Relaxed structures: Pt3Zn

In Pt3Zn, every Pt atom was replaced by Mg, Sc or Ag. Each began in the structure of Pt3Zn, and the atoms and the lattice relaxed within its symmetry.

Mg3Zn (Pm-3m), relaxed in PBEsol (VASP):
{"group": "Pm-3m", "cell": {"a": 4.29}, "sites": [["Mg", "3c", 0, 0.5, 0.5], ["Zn", "1a", 0, 0, 0]]}
